Crystal record: MgCdZn5O7 (R3m)

The starting structure is that of ZnO (F-43m), with 1/7 of the Zn replaced by Mg and 1/7 of the Zn replaced by Cd in one ordered arrangement.

Structure relaxed by HSE06 in our DFT code. Relaxed separately: r2SCAN (our DFT code) and PBEsol+U (VASP; U = 7.5 eV on Zn d).

Computing times, on virtual CPUs of a shared AMD EPYC server
Method | k-points | One run
HSE06 (our DFT code) | 5×5×5 | 2.1 min on 4 CPUs
r2SCAN (our DFT code) | 8×8×8 | 3.4 min on 1 CPU
PBEsol+U (VASP) | 8×8×8 | not given
SCAN+rVV10 (VASP) | 8×8×8 | not given
r2SCAN+D3(BJ) (our DFT code) | 8×8×8 | 90 s on 1 CPU
DD-PBE0 (our DFT code) | 5×5×5 | 78 s on 4 CPUs
One run is the wall time to compute the 14-atom cell from scratch, at fixed geometry with those k-points, plus any analysis of its bands, orbitals and charges, which differs between methods. One run of DD-PBE0 (our DFT code) leaves out the run for its permittivity. Semilocal runs correct the energies, forces and stresses of HSE06 (our DFT code) for a coarse k-mesh, and a single run's time leaves them out.

The HSE06 k-mesh is coarse, which can put its gap about 0.05 eV off.

The crystal is trigonal (R3m). Its primitive cell in fractional coordinates:
a, b, c = 3.269, 3.269, 18.974 Å; α, β, γ = 94.94°, 94.94°, 60°
O 0.3213 0.3213 0.964
O 0.6084 0.6084 0.8252
O 0.8955 0.8955 0.6865
O 0.1825 0.1825 0.5476
O 0.4593 0.4593 0.378
O 0.7473 0.7473 0.2418
O 0.0343 0.0343 0.1028
Mg 0.4249 0.4249 0.2746
Zn 0.9995 0.9995 0.9984
Zn 0.2865 0.2865 0.8596
Zn 0.5736 0.5736 0.7208
Zn 0.8607 0.8607 0.582
Zn 0.7125 0.7125 0.1375
Cd 0.1437 0.1437 0.4312

Mg has 4 O at 1.95 to 1.99 Å; Zn has 4 O at 1.97 to 2.00 Å; Cd has 4 O at 2.14 to 2.20 Å.

At 0 K, HSE06 finds no imaginary vibration at the zone centre.

Property | HSE06 | r2SCAN | PBEsol+U
Band gap (eV) | 2.03 | 0.86 | 0.69
Formation energy (eV/atom) | −1.601 | −1.712 | n/a
Volume per atom (Å³) | 12.48 | 12.36 | 11.52
Harmonic-mean electron mass (m_e) | n/a | 0.214 | n/a
Harmonic-mean hole mass (m_e) | n/a | 0.80 | n/a

In HSE06 the gap is direct. PBEsol in our DFT code disagrees on the harmonic-mean hole mass, giving 0.51 m_e.